Relaxed structures: BaZnGa

One point defect at a time was put into BaZnGa: Zn vacancy; Ga vacancy. The perfect cell has 24 atoms. Its lattice was held, and the atoms relaxed.

BaZnGa (Pnma), relaxed in r2SCAN+D4:
{"group": "Pnma", "cell": {"a": 8.169, "b": 4.947, "c": 7.478}, "sites": [["Ba", "4c", 0.0042, 0.25, 0.1804], ["Ga", "4c", 0.1706, 0.25, 0.5949], ["Zn", "4c", 0.1663, 0.75, 0.4084]]}

A neutral Zn vacancy in BaZnGa (Pnma), 24-atom cell, relaxed in r2SCAN:
23
Lattice="0 4.9636 7.5647 0 -4.9636 7.5647 8.1897 -4.9636 0" pbc="T T T"
Ba 3.986 -3.723 2.337
Zn 1.366 -1.187 3.049
Ga 6.749 -6.067 3.07
Ga 1.294 1.241 4.243
Zn 6.67 -3.723 4.372
Ga 1.397 -3.723 4.565
Ba 3.952 -1.137 5.283
Ba 8.162 -6.121 6.149
Ba 8.162 -1.324 6.149
Ga 5.532 -3.723 6.791
Zn 2.783 -3.723 6.904
Zn 5.453 -6.282 8.242
Zn 5.453 -1.163 8.242
Ga 2.725 -5.993 8.383
Ga 2.725 -1.452 8.383
Ba 0.079 -3.723 8.758
Ba 0.031 1.241 9.057
Ba 4.396 -3.723 9.985
Ga 6.749 -6.342 10.635
Zn 1.366 -1.295 10.614
Zn 6.899 -3.723 12.174
Ba 3.952 -1.345 12.847
Ga 5.672 -3.723 14.443

A neutral Zn vacancy in BaZnGa (Pnma), 24-atom cell, relaxed in PBEsol:
23
Lattice="0 4.8792 7.3699 0 -4.8792 7.3699 8.102 -4.8792 0" pbc="T T T"
Ba 3.993 -3.659 2.31
Zn 1.343 -1.213 2.999
Ga 1.275 1.22 4.227
Zn 6.642 -3.659 4.294
Ga 1.39 -3.659 4.4
Ba 3.913 -1.111 5.116
Ba 8.053 -6.063 6.024
Ba 8.053 -1.256 6.024
Ga 5.44 -3.659 6.638
Zn 2.724 -3.659 6.705
Zn 5.396 -6.142 8.031
Zn 5.396 -1.177 8.031
Ga 2.695 -5.92 8.149
Ga 2.695 -1.399 8.149
Ba 0.077 -3.659 8.587
Ba 0.093 1.22 8.695
Ba 4.284 -3.659 9.757
Ga 6.688 -6.155 10.361
Zn 1.343 -1.227 10.368
Ga 6.688 -1.163 10.361
Zn 6.817 -3.659 11.766
Ba 3.913 -1.329 12.486
Ga 5.617 -3.659 14.067

A neutral Zn vacancy in BaZnGa (Pnma), 24-atom cell, relaxed in r2SCAN+D4:
23
Lattice="0 4.9472 7.4778 0 -4.9472 7.4778 8.1688 -4.9472 0" pbc="T T T"
Ba 3.988 -3.71 2.329
Ga 6.739 -6.069 3.03
Zn 1.352 -1.197 3.019
Ga 1.288 1.237 4.228
Zn 6.673 -3.71 4.33
Ga 1.392 -3.71 4.505
Ba 3.94 -1.129 5.202
Ba 8.134 -6.114 6.1
Ba 8.134 -1.307 6.1
Ga 5.506 -3.71 6.711
Zn 2.776 -3.71 6.815
Zn 5.432 -6.256 8.152
Zn 5.432 -1.165 8.152
Ga 2.722 -5.98 8.287
Ga 2.722 -1.441 8.287
Ba 0.083 -3.71 8.662
Ba 0.054 1.237 8.902
Ba 4.37 -3.71 9.886
Ga 6.739 -6.299 10.508
Zn 1.352 -1.277 10.497
Zn 6.885 -3.71 12.012
Ba 3.94 -1.345 12.68
Ga 5.655 -3.71 14.275

A neutral Ga vacancy in BaZnGa (Pnma), 24-atom cell, relaxed in r2SCAN:
23
Lattice="0 4.9636 7.5647 0 -4.9636 7.5647 8.1897 -4.9636 0" pbc="T T T"
Ga 2.694 -1.252 0.752
Ba 4.056 -3.723 2.558
Zn 1.325 -1.485 2.971
Ga 6.794 -6.104 3.07
Zn 6.572 -3.723 4.395
Ga 1.352 -3.723 4.534
Ba 4.048 -1.165 5.224
Ba 0.054 -1.122 6.054
Ba 0.054 3.604 6.054
Ga 5.487 -3.723 6.742
Zn 2.769 -3.723 6.824
Zn 2.803 1.241 7.165
Zn 5.516 -6.345 8.254
Ga 2.694 -1.23 8.317
Zn 5.516 -1.1 8.254
Ba 0.162 -3.723 8.934
Ba 7.975 -3.723 8.964
Ba 4.216 -3.723 9.844
Zn 1.325 -0.996 10.536
Ga 6.794 -6.305 10.635
Zn 6.815 -3.723 12.135
Ba 4.048 -1.317 12.789
Ga 5.622 -3.723 14.496

A neutral Ga vacancy in BaZnGa (Pnma), 24-atom cell, relaxed in PBEsol:
23
Lattice="0 4.8792 7.3699 0 -4.8792 7.3699 8.102 -4.8792 0" pbc="T T T"
Ga 2.687 -1.195 0.709
Ba 4.009 -3.659 2.452
Zn 1.318 -1.413 2.907
Ga 6.725 -6.026 2.997
Zn 6.505 -3.659 4.284
Ga 1.349 -3.659 4.429
Ba 4.02 -1.175 5.049
Ba 0.057 -1.098 5.93
Ba 0.057 3.537 5.93
Ga 5.416 -3.659 6.633
Zn 2.725 -3.659 6.686
Zn 2.769 1.22 6.905
Zn 5.452 -6.166 8.038
Zn 5.452 -1.153 8.038
Ga 2.687 -1.244 8.078
Ba 0.116 -3.659 8.666
Ba 7.934 -3.659 8.722
Ba 4.123 -3.659 9.7
Zn 1.318 -1.027 10.277
Ga 6.725 -6.172 10.367
Zn 6.755 -3.659 11.808
Ba 4.02 -1.264 12.419
Ga 5.522 -3.659 14.11

A neutral Ga vacancy in BaZnGa (Pnma), 24-atom cell, relaxed in r2SCAN+D4:
23
Lattice="0 4.9472 7.4778 0 -4.9472 7.4778 8.1688 -4.9472 0" pbc="T T T"
Ga 2.699 -1.236 0.744
Ba 4.043 -3.71 2.528
Zn 1.316 -1.469 2.936
Ga 6.783 -6.084 3.031
Zn 6.565 -3.71 4.34
Ga 1.347 -3.71 4.493
Ba 4.036 -1.169 5.141
Ba 0.056 -1.113 6.004
Ba 0.056 3.586 6.004
Ga 5.469 -3.71 6.675
Zn 2.768 -3.71 6.755
Zn 2.797 1.237 7.054
Zn 5.493 -6.305 8.161
Ga 2.699 -1.238 8.222
Zn 5.493 -1.116 8.161
Ba 0.154 -3.71 8.807
Ba 7.966 -3.71 8.852
Ba 4.194 -3.71 9.777
Zn 1.316 -1.004 10.414
Ga 6.783 -6.284 10.508
Zn 6.81 -3.71 12.003
Ba 4.036 -1.305 12.619
Ga 5.589 -3.71 14.323
